Magnetic moments of SmFe4Co5Ge4 (I4/mcm)

The starting structure is that of LaCo9Si4 (I4/mcm), with La replaced by Sm, the Co on one of its sites replaced by Fe, and Si replaced by Ge.

Method
VASP relaxed the atoms and the lattice in PBE, with PBE PAW potentials (Fe_pv, Co, Ge_d, Sm_3), a 520 eV cutoff, Gaussian smearing of 0.1 eV and 5×5×5 k-points along the computed cell's own vectors. The spins are collinear and spin–orbit coupling is left out, so no moment has an orbital part. An atom's moment is the part within a sphere round it, so the atoms' moments needn't add up to the cell's. In a test, such moments on V to Ni lay typically 0.2 to 0.4 μB from measured ordered moments. In a test, a search of spin orders like the one below ended with antiparallel spins for three in four known antiferromagnets, and with parallel ones for seven in eight ferromagnets.

Computing times, on virtual CPUs of a shared Intel Xeon server
Method | k-points | Work | Runs | Total CPU time
PBE (VASP) | 5×5×5 | 1 cell of 28 atoms, relaxed | 4 | 13 h
A total includes any relaxation, mostly from another method's geometry, and further runs for band edges, spin states, other properties or references, whose cells and meshes can differ.

The 4f electrons of Sm are frozen in the core, as in Sm³⁺, so no computed moment includes theirs. By Hund's rules the free ion has 0.71 μB, from spin and orbit together, and a crystal's field can lower that. The PBE formation energy is against the pure elements, each relaxed by the same method, and has no fitted corrections. In a test on known compounds, such values lay typically 0.05 eV per atom from measured enthalpies, and over 0.18 in one case of ten. It doesn't show whether the crystal is stable against other compounds.

Structure
The crystal is tetragonal (I4/mcm). Its 28-atom cell in fractional coordinates:
a, b, c = 8.138, 8.138, 8.138 Å; α, β, γ = 121.92°, 121.92°, 86.71°
Fe 0.4337 0.3007 0.7344
Fe 0.5663 0.6993 0.2656
Fe 0.8007 0.9337 0.7344
Fe 0.0663 0.8007 0.867
Fe 0.3007 0.5663 0.867
Fe 0.9337 0.1993 0.133
Fe 0.1993 0.0663 0.2656
Fe 0.6993 0.4337 0.133
Co 0.2969 0.7969 0.742
Co 0.7969 0.055 0.5
Co 0.7031 0.2031 0.258
Co 0.2031 0.945 0.5
Co 0.445 0.7031 0.5
Co 0.555 0.2969 0.5
Co 0.945 0.445 0.742
Co 0.5 0 0.5
Co 0.055 0.555 0.258
Co 0 0.5 0.5
Ge 0.802 0.302 0.8477
Ge 0.302 0.4543 0.5
Ge 0.4543 0.9543 0.1523
Ge 0.9543 0.802 0.5
Ge 0.5457 0.0457 0.8477
Ge 0.698 0.5457 0.5
Ge 0.198 0.698 0.1523
Ge 0.0457 0.198 0.5
Sm 0.25 0.25 0
Sm 0.75 0.75 0

Spin moments in μB, without the 4f electrons of Sm, in the same order of atoms:
PBE: 1.95 1.95 1.95 1.95 1.95 1.95 1.95 1.95 0.07 0.07 0.07 0.07 0.07 0.07 0.07 0.44 0.07 0.44 −0.06 −0.06 −0.06 −0.06 −0.06 −0.06 −0.06 −0.06 −0.06 −0.06

Results
Property | Method and value
Net spin moment of the 28-atom cell, without the 4f electrons of Sm | PBE gives 16.06 μB
Formation energy | PBE gives −0.258 eV/atom
Volume | PBE gives 13.19 Å³ per atom

In PBE the state given has parallel spins, and no gap or one of under 0.1 eV. Its spins started with sizes of 3 μB on Fe and 2.5 μB on Co. The crystal was first relaxed from a start with parallel spins, and two other patterns of signs were then tried at that geometry. The first state is the one given. The nearest other had antiparallel spins that cancel, and lay 71 meV per atom of Co or Fe above it. An order that wasn't tried may lie lower. The relaxation kept the symmetry of the atoms and their starting spins. Any distortions of under 0.02 Å were then averaged out.